Triclinic Ga4Al3As7 from first principles

Ga4Al3As7 was built from Ga4Al3As7 (C2; itself made from GaAs by substitution) by rearranging the Al and Ga atoms into a pattern of space group P1.

Structure relaxed by PBEsol in the program GPAW. Also run on that structure: the hybrid HSE06@PBE (GPAW). Relaxed separately: the machine-learned potential SevenNet-0+D3(BJ).

Computing times, on virtual CPUs of a shared Intel Xeon server
Method | k-points | One run
PBEsol (GPAW) | 5×5×3 | 3.4 min on 2 CPUs
mBJ (VASP) | 5×5×3 | not given
HSE06@PBE (GPAW) | 3×3×2 | 3.6 min on 2 CPUs
SevenNet-0+D3(BJ) | n/a | under 1 s on 1 CPU
One run is the wall time to compute the 14-atom cell from scratch, at fixed geometry with those k-points, plus any analysis of its bands, orbitals and charges, which differs between methods.

The crystal is triclinic (P1). Its primitive cell in fractional coordinates:
a, b, c = 6.967, 6.967, 8.993 Å; α, β, γ = 97.42°, 97.42°, 48.19°
Al 0.1425 0.5714 0.5716
Al 0.286 0.7139 0.9998
Al 0.572 0.9993 0.8573
Ga 0.4285 0.8571 0.4285
Ga 0.7143 0.143 0.2856
Ga 0.8575 0.2854 0.7141
Ga 0.0001 0.4285 0.143
As 0.5348 0.4644 0.5001
As 0.678 0.6076 0.9286
As 0.822 0.7498 0.3575
As 0.9645 0.892 0.7858
As 0.1077 0.0348 0.2137
As 0.2508 0.1786 0.6433
As 0.3929 0.3215 0.0708

Method | Band gap (eV) | Formation energy (eV/atom) | Volume per atom (Å³) | Bulk modulus (GPa)
PBEsol | 1.03 | −0.359 | 23.01 | n/a
HSE06@PBE | 1.80 | n/a | n/a | n/a
SevenNet-0+D3(BJ) | n/a | −0.371 | 22.84 | 68

In PBEsol the gap is direct; the valence edge is mainly As p; the conduction edge is mainly As s and Ga s.

The measured band gap is 1.937 eV at 293 K (Papatryfonos et al., 2021; on samples of about this composition whose sites are disordered), while HSE06@PBE gives 1.80 eV. The measured smallest direct gap is 1.937 eV at 293 K (Papatryfonos et al., 2021; on samples of about this composition whose sites are disordered), while PBEsol gives 1.03 eV.

At 0 K, PBEsol finds no imaginary vibration at the zone centre.